Relaxed structures: Rb2TeCl3Br3

A uniaxial stress strained Rb2TeCl3Br3 along [11-20]. Positive strain is tensile. Indices refer to the conventional cell of the ordered crystal (R3m). On the cubic axes of the simpler crystal in which Cl and Br aren't told apart, [11-20] is of the type <110>. The atoms and the rest of the lattice relaxed, so that the only stress is the imposed one.

Rb2TeCl3Br3 (R3m), unstable to distortion according to a learned potential, relaxed in PBEsol (VASP):
{"group": "R3m", "cell": {"a": 7.443, "c": 18.058}, "sites": [["Br", "9b", 0.1702, 0.3405, 0.0846], ["Cl", "9b", 0.172, 0.344, 0.5835], ["Rb", "3a", 0, 0, 0.2491], ["Rb", "3a", 0, 0, 0.7486], ["Te", "3a", 0, 0, 0.9981]]}

Rb2TeCl3Br3 (R3m), +1.5% uniaxial strain along [11-20], relaxed in PBEsol (VASP):
{"group": "Cm", "cell": {"a": 12.722, "b": 7.555, "c": 7.384, "beta": 124.95}, "sites": [["Br", "2a", 0.2437, 0.5, 0.7431], ["Br", "4b", 0.0006, 0.2534, 0.2542], ["Cl", "2a", 0.2458, 0, 0.2411], ["Cl", "4b", 0.0025, 0.2383, 0.7551], ["Rb", "2a", 0.2505, 0.5, 0.2493], ["Rb", "2a", 0.2519, 0, 0.7496], ["Te", "2a", 0.0019, 0, 0.9982]]}

Rb2TeCl3Br3 (R3m), +3% uniaxial strain along [11-20], relaxed in PBEsol (VASP):
{"group": "Cm", "cell": {"a": 12.66, "b": 7.667, "c": 7.374, "beta": 125.09}, "sites": [["Br", "2a", 0.242, 0.5, 0.7421], ["Br", "4b", 0.0007, 0.2513, 0.2537], ["Cl", "2a", 0.2471, 0, 0.2427], ["Cl", "4b", 0.0025, 0.2345, 0.7545], ["Rb", "2a", 0.2503, 0.5, 0.2499], ["Rb", "2a", 0.2523, 0, 0.7507], ["Te", "2a", 0.0018, 0, 0.9982]]}

Rb2TeCl3Br3 (R3m), +4.5% uniaxial strain along [11-20], relaxed in PBEsol (VASP):
{"group": "Cm", "cell": {"a": 12.594, "b": 7.779, "c": 7.364, "beta": 125.25}, "sites": [["Br", "2a", 0.2401, 0.5, 0.7412], ["Br", "4b", 0.0011, 0.2489, 0.2536], ["Cl", "2a", 0.2486, 0, 0.2435], ["Cl", "4b", 0.0021, 0.2309, 0.7533], ["Rb", "2a", 0.2506, 0.5, 0.2514], ["Rb", "2a", 0.2525, 0, 0.7519], ["Te", "2a", 0.0017, 0, 0.998]]}

Rb2TeCl3Br3 (R3m), +4.5% uniaxial strain along [11-20], other dimensions held, relaxed in PBEsol (VASP):
{"group": "Cm", "cell": {"a": 12.782, "b": 7.779, "c": 7.396, "beta": 124.83}, "sites": [["Br", "2a", 0.2445, 0.5, 0.7441], ["Br", "4b", 0.0014, 0.2491, 0.2531], ["Cl", "2a", 0.2441, 0, 0.2378], ["Cl", "4b", 0.0028, 0.2303, 0.7544], ["Rb", "2a", 0.2499, 0, 0.7528], ["Rb", "2a", 0.2514, 0.5, 0.2523], ["Te", "2a", 0.0018, 0, 0.9979]]}
